Relaxed structures: Ni3Se4O10Cl2

In Ni3Se4O10Cl2, one Se atom in 8 was replaced by Ga, Sb or Bi. All runs used one cell of 38 atoms, in which the atoms and the lattice relaxed.

Ni3Se4O10Cl2 (C2/m), spin-polarized, not the ground state, relaxed in HSE03:
{"group": "C2/m", "cell": {"a": 7.356, "b": 13.879, "c": 5.8, "beta": 107.61}, "sites": [["Cl", "4i", 0.198, 0, 0.746], ["Ni", "2a", 0, 0, 0], ["Ni", "4h", 0, 0.1282, 0.5], ["O", "4h", 0, 0.3872, 0.5], ["O", "8j", 0.1415, 0.1096, 0.2385], ["O", "8j", 0.1832, 0.2248, 0.7116], ["Se", "8j", 0.1543, 0.3391, 0.7746]]}

Ga substituting for Se in Ni3Se4O10Cl2 (C2/m), 1 in 8, spin-polarized, not the ground state, relaxed in r2SCAN:
38
Lattice="-7.4526 -0.0519 -0.026 -3.6787 6.8693 -0.0482 3.3294 0.0778 -10.7056" pbc="T T T"
Se -5.689 4.654 -9.554
O -7.286 5.322 -9.501
O -3.492 1.581 -9.387
Se -2.015 2.369 -9.378
Cl 1.454 0.062 -9.298
O -5.946 3.048 -9.162
O -2.469 3.901 -8.709
O -5.062 5.337 -8.094
O -1.267 1.573 -8.006
Ni -1.09 5.275 -7.982
Ni -5.005 1.752 -7.932
Ga -3.743 4.468 -7.18
O -0.168 3.826 -6.886
Cl -3.765 0.011 -6.718
O 0.94 1.455 -6.609
O -2.4 5.513 -6.625
Se -0.529 2.264 -6.454
O -4.25 2.914 -6.49
Ni -9.408 6.84 -5.412
Se -3.662 2.352 -4.555
O -5.119 1.482 -4.219
Se -7.203 4.687 -4.224
O -8.773 5.338 -4.159
Cl -3.858 6.868 -4.083
O -3.981 3.866 -3.956
O -7.499 3.077 -3.917
O -2.748 1.577 -2.898
Ni -2.854 5.077 -2.77
Ni -6.58 1.728 -2.727
O -6.673 5.349 -2.631
O -5.55 3.056 -1.609
O -1.915 3.786 -1.604
Cl -5.554 -0.022 -1.379
Se -2.229 2.144 -1.377
O -4.34 5.377 -1.361
O -0.603 1.528 -1.314
Se -5.862 4.64 -1.214
Ni -0.031 0.023 -0.043

Ga substituting for Se in Ni3Se4O10Cl2 (C2/m), 1 in 8, spin-polarized, not the ground state, relaxed in PBEsol:
38
Lattice="-7.5468 -0.0566 -0.0326 -3.7203 6.7815 -0.0495 3.3613 0.077 -10.5369" pbc="T T T"
Se -5.804 4.562 -9.503
O -7.41 5.243 -9.394
Cl 1.516 0.056 -9.154
O -3.566 1.538 -9.237
Se -2.04 2.26 -9.168
O -6.063 2.957 -9.056
O -2.488 3.867 -8.633
O -5.109 5.306 -8.078
Ni -1.107 5.192 -7.868
Ni -5.093 1.71 -7.83
O -1.476 1.561 -7.656
Ga -3.79 4.441 -7.16
O -0.125 3.82 -6.743
Cl -3.886 0.015 -6.635
O 0.96 1.402 -6.526
O -2.411 5.396 -6.508
O -4.423 2.936 -6.404
Se -0.481 2.269 -6.221
Ni -9.527 6.739 -5.343
Se -3.755 2.357 -4.59
O -5.187 1.438 -4.158
Se -7.282 4.689 -4.124
O -8.9 5.261 -4.089
Cl -3.837 6.799 -3.996
O -7.503 3.035 -3.892
O -4.062 3.857 -3.91
O -2.631 1.555 -2.996
Ni -6.628 1.694 -2.682
Ni -2.892 5.02 -2.738
O -6.871 5.254 -2.449
O -5.575 2.966 -1.528
O -2.012 3.738 -1.545
Se -2.228 2.053 -1.418
O -4.373 5.341 -1.382
Cl -9.389 6.741 -1.428
O -0.544 1.543 -1.286
Se -5.877 4.563 -1.118
Ni -0.02 0.027 -0.047

Ga substituting for Se in Ni3Se4O10Cl2 (C2/m), 1 in 8, spin-polarized, not the ground state, relaxed in HSE06:
38
Lattice="-7.512 -0.05 0.0155 -3.71 6.9317 -0.024 3.416 0.0711 -10.8321" pbc="T T T"
Se -5.742 4.697 -9.589
O -3.45 1.624 -9.465
Se -1.97 2.379 -9.471
O -7.337 5.353 -9.458
Cl 1.528 0.053 -9.394
O -5.942 3.087 -9.244
O -2.377 3.934 -8.844
O -5.017 5.34 -8.185
O -1.232 1.615 -8.088
Ni -5.002 1.79 -7.988
Ni -1.071 5.323 -8.042
Ga -3.685 4.425 -7.307
O -0.157 3.849 -6.98
O -2.36 5.52 -6.769
Cl -7.498 6.879 -6.84
O 0.974 1.504 -6.696
Se -0.492 2.283 -6.556
O -4.135 2.884 -6.615
Ni -9.451 6.908 -5.404
Se -3.64 2.324 -4.427
O -5.113 1.529 -4.172
Se -7.268 4.726 -4.215
O -8.812 5.385 -4.125
Cl -3.852 6.934 -4.09
O -7.548 3.125 -3.906
O -3.945 3.864 -3.922
O -2.791 1.612 -2.874
Ni -2.87 5.128 -2.767
Ni -6.625 1.771 -2.717
O -6.67 5.385 -2.66
O -1.927 3.807 -1.604
O -5.643 3.126 -1.546
Cl -5.635 -0.013 -1.322
O -0.652 1.543 -1.333
Se -2.234 2.192 -1.349
O -4.394 5.423 -1.327
Se -5.923 4.718 -1.211
Ni -0.068 0.042 -0.051

Ga substituting for Se in Ni3Se4O10Cl2 (C2/m), 1 in 8, spin-polarized, not the ground state, relaxed in HSE03:
38
Lattice="-7.5232 -0.0512 0.0169 -3.7144 6.9343 -0.0231 3.4229 0.0714 -10.8317" pbc="T T T"
Se -5.75 4.696 -9.589
O -3.455 1.621 -9.462
Se -1.974 2.377 -9.468
O -7.344 5.354 -9.457
Cl 1.535 0.053 -9.394
O -5.948 3.086 -9.242
O -2.382 3.933 -8.843
O -5.019 5.343 -8.189
O -1.233 1.614 -8.085
Ni -5.008 1.79 -7.985
Ni -1.07 5.325 -8.041
Ga -3.689 4.428 -7.306
O -0.155 3.853 -6.979
O -2.363 5.523 -6.767
Cl -7.507 6.883 -6.834
O 0.977 1.506 -6.696
Se -0.489 2.285 -6.553
O -4.145 2.889 -6.611
Ni -9.463 6.908 -5.401
Se -3.648 2.327 -4.433
O -5.12 1.528 -4.171
Se -7.278 4.728 -4.211
O -8.825 5.385 -4.122
Cl -3.854 6.936 -4.09
O -7.556 3.125 -3.905
O -3.95 3.866 -3.923
O -2.789 1.612 -2.879
Ni -2.873 5.128 -2.767
Ni -6.633 1.771 -2.715
O -6.684 5.387 -2.651
O -1.931 3.808 -1.602
O -5.649 3.125 -1.544
Se -2.235 2.19 -1.352
Cl -5.644 -0.014 -1.32
O -0.65 1.544 -1.334
O -4.397 5.425 -1.328
Se -5.926 4.718 -1.207
Ni -0.067 0.042 -0.051

Sb substituting for Se in Ni3Se4O10Cl2 (C2/m), 1 in 8, spin-polarized, not the ground state, relaxed in r2SCAN:
38
Lattice="-7.3341 -0.0529 -0.0188 -3.6181 6.89 -0.0158 3.2825 0.0343 -10.9457" pbc="T T T"
Ni -0.346 6.921 -10.956
Se -5.557 4.651 -9.806
O -3.381 1.486 -9.651
Se -1.871 2.257 -9.702
O -7.136 5.309 -9.716
Cl 1.405 0.055 -9.523
O -5.82 3.048 -9.408
O -2.244 3.825 -9.271
O -4.844 5.379 -8.405
O -1.183 1.546 -8.204
Ni -4.847 1.72 -8.208
Ni -1.173 5.185 -8.188
O -0.148 3.835 -7.081
O -3.957 2.896 -6.951
Cl -7.359 6.841 -6.928
O 0.994 1.511 -6.758
O -2.511 5.466 -6.77
Se -0.523 2.254 -6.689
Sb -4.265 4.725 -6.625
Ni -5.647 -0.031 -5.506
Se -3.482 2.179 -4.308
Se -7.142 4.622 -4.275
O -5.024 1.485 -4.203
O -8.668 5.347 -4.201
Cl -0.224 0.019 -4.068
O -3.785 3.8 -3.981
O -7.475 3.034 -3.901
Ni -2.818 5.133 -2.772
O -6.462 5.332 -2.773
O -2.843 1.536 -2.748
Ni -6.481 1.715 -2.743
O -5.471 3.061 -1.612
O -1.829 3.812 -1.627
Cl -9.081 6.842 -1.443
O -0.626 1.519 -1.292
O -4.28 5.38 -1.328
Se -2.168 2.23 -1.234
Se -5.807 4.65 -1.243

Sb substituting for Se in Ni3Se4O10Cl2 (C2/m), 1 in 8, spin-polarized, not the ground state, relaxed in PBEsol:
38
Lattice="-7.3969 -0.0338 -0.013 -3.6662 6.7781 0.0096 3.3188 -0.0097 -10.6423" pbc="T T T"
Ni -4.079 -0.018 -10.641
Se -5.652 4.475 -9.621
O -3.435 1.489 -9.358
Se -1.836 2.099 -9.361
O -7.179 5.277 -9.339
Cl 1.487 0.003 -9.229
O -5.99 2.898 -9.109
O -2.107 3.731 -9.065
O -4.636 5.142 -8.389
Ni -4.895 1.714 -7.923
Ni -1.179 5.073 -7.916
O -1.362 1.476 -7.723
O -0.114 3.778 -6.776
Cl -7.468 6.738 -6.688
O 1.032 1.394 -6.558
O -4.092 2.915 -6.564
O -2.512 5.362 -6.515
Sb -4.437 4.837 -6.395
Se -0.478 2.199 -6.32
Ni -9.368 6.719 -5.337
Se -3.597 2.22 -4.521
O -5.095 1.401 -4.165
Se -7.18 4.659 -4.085
O -8.797 5.27 -4.075
O -3.926 3.792 -3.968
Cl -0.175 0.018 -3.928
O -7.43 3.016 -3.841
O -2.686 1.509 -2.968
Ni -6.515 1.687 -2.659
Ni -2.882 5.024 -2.699
O -6.712 5.247 -2.455
O -1.967 3.71 -1.576
O -5.457 2.951 -1.508
Se -2.239 2.057 -1.365
Cl -9.213 6.732 -1.382
O -0.597 1.494 -1.281
O -4.304 5.305 -1.262
Se -5.809 4.526 -1.041

Sb substituting for Se in Ni3Se4O10Cl2 (C2/m), 1 in 8, spin-polarized, not the ground state, relaxed in HSE06:
38
Lattice="-7.453 -0.0515 0.0454 -3.6785 6.9514 0.0237 3.4318 0.0215 -10.9772" pbc="T T T"
Se -1.867 2.268 -9.7
Se -5.568 4.717 -9.677
Cl 1.533 0.029 -9.582
O -3.356 1.489 -9.609
O -7.142 5.345 -9.637
O -5.805 3.108 -9.349
O -2.225 3.821 -9.246
O -1.097 1.562 -8.258
Ni -4.862 1.732 -8.168
Ni -1.124 5.191 -8.181
O -4.945 5.389 -8.205
O -0.141 3.807 -7.058
O -3.932 2.879 -6.855
O 1.062 1.515 -6.801
Cl -7.459 6.883 -6.829
Se -0.462 2.217 -6.727
O -2.497 5.508 -6.716
Sb -4.185 4.694 -6.533
Ni -5.687 -0.017 -5.456
Se -3.509 2.163 -4.249
Se -7.26 4.664 -4.239
Cl -0.17 0.007 -4.108
O -5.063 1.529 -4.148
O -8.755 5.409 -4.088
O -3.748 3.812 -4.024
O -7.574 3.089 -3.844
O -6.469 5.364 -2.803
O -2.947 1.611 -2.65
Ni -6.57 1.763 -2.692
Ni -2.83 5.163 -2.749
O -5.576 3.132 -1.574
O -1.834 3.845 -1.594
Cl -5.577 -0.038 -1.37
O -0.64 1.539 -1.326
O -4.339 5.417 -1.321
Se -2.152 2.272 -1.195
Se -5.872 4.726 -1.249
Ni -3.689 6.943 0.024

Sb substituting for Se in Ni3Se4O10Cl2 (C2/m), 1 in 8, spin-polarized, not the ground state, relaxed in HSE03:
38
Lattice="-7.4609 -0.0514 0.0445 -3.6825 6.9535 0.0225 3.434 0.0226 -10.9789" pbc="T T T"
Se -1.87 2.269 -9.703
Se -5.578 4.719 -9.683
Cl 1.535 0.031 -9.584
O -3.362 1.491 -9.611
O -7.153 5.348 -9.639
O -5.813 3.109 -9.354
O -2.226 3.824 -9.25
O -1.1 1.563 -8.258
Ni -4.868 1.735 -8.17
Ni -1.127 5.193 -8.183
O -4.948 5.394 -8.214
O -0.141 3.811 -7.06
O -3.941 2.883 -6.858
O 1.063 1.516 -6.803
Cl -7.469 6.887 -6.832
Se -0.462 2.219 -6.727
O -2.5 5.51 -6.721
Sb -4.192 4.701 -6.537
Ni -5.694 -0.018 -5.458
Se -3.516 2.164 -4.252
Se -7.268 4.666 -4.241
Cl -0.17 0.007 -4.108
O -5.07 1.528 -4.149
O -8.766 5.41 -4.091
O -3.755 3.813 -4.021
O -7.581 3.089 -3.847
O -6.478 5.367 -2.802
O -2.947 1.608 -2.654
Ni -6.577 1.764 -2.693
Ni -2.833 5.163 -2.749
O -5.582 3.131 -1.573
O -1.837 3.845 -1.594
Cl -5.584 -0.039 -1.371
O -0.639 1.539 -1.327
O -4.343 5.418 -1.322
Se -2.153 2.271 -1.197
Se -5.877 4.728 -1.248
Ni -3.693 6.945 0.023

Bi substituting for Se in Ni3Se4O10Cl2 (C2/m), 1 in 8, spin-polarized, not the ground state, relaxed in r2SCAN:
38
Lattice="-7.4547 -0.0504 -0.0404 -3.6798 6.8493 0.006 3.3071 -0.0179 -10.7392" pbc="T T T"
Se -5.742 4.468 -9.746
O -7.267 5.261 -9.488
O -3.443 1.471 -9.425
Se -1.873 2.106 -9.382
Cl 1.455 -0.013 -9.333
O -6.049 2.922 -9.175
O -2.185 3.71 -9.057
O -4.744 5.176 -8.552
Ni -4.968 1.706 -8.016
Ni -1.202 5.103 -8.009
O -1.433 1.509 -7.727
O -0.103 3.797 -6.875
Cl -7.505 6.77 -6.774
O 0.972 1.39 -6.651
O -2.513 5.4 -6.572
O -4.255 2.911 -6.511
Se -0.474 2.246 -6.387
Bi -4.566 5.016 -6.435
Ni -9.409 6.76 -5.419
Se -3.7 2.312 -4.766
O -5.112 1.438 -4.294
O -3.989 3.842 -4.1
O -8.812 5.285 -4.111
Cl -0.176 0.006 -4.004
Se -7.218 4.7 -4.049
O -7.442 3.067 -3.848
O -2.669 1.504 -2.998
Ni -6.533 1.715 -2.688
Ni -2.902 5.009 -2.744
O -6.808 5.271 -2.414
O -5.465 3.013 -1.576
O -2.021 3.689 -1.618
Se -2.242 2.019 -1.462
Cl -9.238 6.79 -1.416
O -0.568 1.521 -1.304
O -4.36 5.365 -1.322
Se -5.825 4.556 -1.067
Ni -7.447 -0.017 -0.052

Bi substituting for Se in Ni3Se4O10Cl2 (C2/m), 1 in 8, spin-polarized, not the ground state, relaxed in PBEsol:
38
Lattice="-7.4798 -0.05 -0.0357 -3.6919 6.7597 0.0033 3.3241 -0.0103 -10.5891" pbc="T T T"
Se -5.762 4.409 -9.659
O -3.481 1.467 -9.293
O -7.283 5.23 -9.348
Cl 1.501 -0.012 -9.192
Se -1.87 2.041 -9.244
O -6.092 2.857 -9.07
O -2.115 3.687 -9.006
O -4.707 5.118 -8.491
Ni -4.995 1.675 -7.907
Ni -1.185 5.048 -7.894
O -1.481 1.51 -7.544
O -0.069 3.786 -6.741
Cl -7.551 6.696 -6.686
O 0.997 1.34 -6.558
O -4.3 2.887 -6.462
O -2.49 5.321 -6.474
Bi -4.575 4.989 -6.363
Se -0.447 2.232 -6.224
Ni -9.439 6.67 -5.341
Se -3.713 2.271 -4.705
O -5.141 1.39 -4.204
O -8.869 5.225 -4.062
O -4.015 3.82 -4.044
Se -7.235 4.682 -3.986
Cl -0.15 0.017 -3.93
O -7.426 3.021 -3.835
O -2.616 1.498 -3.055
Ni -6.557 1.681 -2.651
Ni -2.921 4.972 -2.712
O -6.894 5.187 -2.309
O -2.091 3.653 -1.562
Se -2.257 1.963 -1.461
O -5.471 2.926 -1.512
Cl -9.319 6.687 -1.41
O -0.558 1.52 -1.28
O -4.367 5.313 -1.308
Se -5.824 4.481 -0.987
Ni -7.476 -0.015 -0.042

Bi substituting for Se in Ni3Se4O10Cl2 (C2/m), 1 in 8, spin-polarized, not the ground state, relaxed in HSE06:
38
Lattice="-7.5174 -0.0249 0.047 -3.7347 6.8878 0.0377 3.4614 -0.0113 -10.8547" pbc="T T T"
Se -5.681 4.553 -9.726
O -7.185 5.337 -9.485
Cl 1.593 -0.004 -9.449
O -3.37 1.494 -9.423
Se -1.811 2.115 -9.389
O -6.008 3.015 -9.169
O -2.095 3.719 -9.122
O -4.723 5.233 -8.484
Ni -1.121 5.117 -8.072
Ni -4.942 1.772 -8.044
O -1.402 1.565 -7.723
O -0.047 3.8 -6.894
O 1.044 1.401 -6.745
Cl -7.571 6.831 -6.683
O -4.217 2.957 -6.507
O -2.522 5.513 -6.523
Se -0.387 2.25 -6.426
Bi -4.577 5.03 -6.392
Ni -9.438 6.845 -5.383
Se -3.648 2.311 -4.786
O -5.073 1.432 -4.348
Cl -0.051 0.012 -4.097
O -3.961 3.816 -4.103
Se -7.244 4.779 -3.964
O -8.826 5.357 -4.04
O -7.435 3.146 -3.813
O -2.634 1.555 -3.082
Ni -2.889 5.009 -2.74
Ni -6.613 1.777 -2.597
O -6.885 5.295 -2.315
O -2.033 3.675 -1.614
Se -2.261 2.016 -1.506
O -5.533 3.065 -1.51
Cl -5.614 -0.019 -1.364
O -0.616 1.501 -1.349
O -4.399 5.395 -1.339
Se -5.847 4.611 -1.017
Ni -7.513 0 0.031

Bi substituting for Se in Ni3Se4O10Cl2 (C2/m), 1 in 8, spin-polarized, not the ground state, relaxed in HSE03:
38
Lattice="-7.5269 -0.0264 0.0449 -3.738 6.8918 0.0364 3.4627 -0.0102 -10.8535" pbc="T T T"
Se -5.694 4.553 -9.73
O -7.199 5.339 -9.485
Cl 1.592 -0.005 -9.449
O -3.38 1.495 -9.422
Se -1.82 2.116 -9.387
O -6.019 3.014 -9.173
O -2.103 3.722 -9.122
O -4.732 5.234 -8.49
Ni -1.127 5.12 -8.072
Ni -4.953 1.773 -8.046
O -1.409 1.567 -7.718
O -0.049 3.804 -6.896
O 1.043 1.405 -6.747
Cl -7.583 6.835 -6.684
O -4.227 2.959 -6.509
O -2.525 5.513 -6.527
Se -0.387 2.254 -6.426
Bi -4.581 5.035 -6.395
Ni -9.45 6.849 -5.386
Se -3.657 2.315 -4.789
O -5.081 1.435 -4.346
Cl -0.049 0.014 -4.098
O -3.966 3.82 -4.105
Se -7.255 4.781 -3.965
O -8.839 5.357 -4.038
O -7.441 3.147 -3.813
O -2.628 1.556 -3.088
Ni -2.892 5.012 -2.739
Ni -6.619 1.778 -2.598
O -6.887 5.298 -2.318
O -2.038 3.675 -1.613
Se -2.26 2.014 -1.51
O -5.538 3.064 -1.508
Cl -5.622 -0.021 -1.364
O -0.613 1.5 -1.351
O -4.402 5.398 -1.341
Se -5.85 4.612 -1.018
Ni -7.522 -0.002 0.029
